Relaxed structures: LaAg3Si2

In LaAg3Si2, every La atom was replaced by Y or Gd. Each began in the structure of LaAg3Si2, and the atoms and the lattice relaxed within its symmetry.

LaAg3Si2 (P6/mmm), unstable to distortion according to a learned potential, relaxed in PBEsol (VASP):
{"group": "P6/mmm", "cell": {"a": 5.711, "c": 4.045}, "sites": [["Ag", "3g", 0, 0.5, 0.5], ["La", "1a", 0, 0, 0], ["Si", "2c", "1/3", "2/3", 0]]}
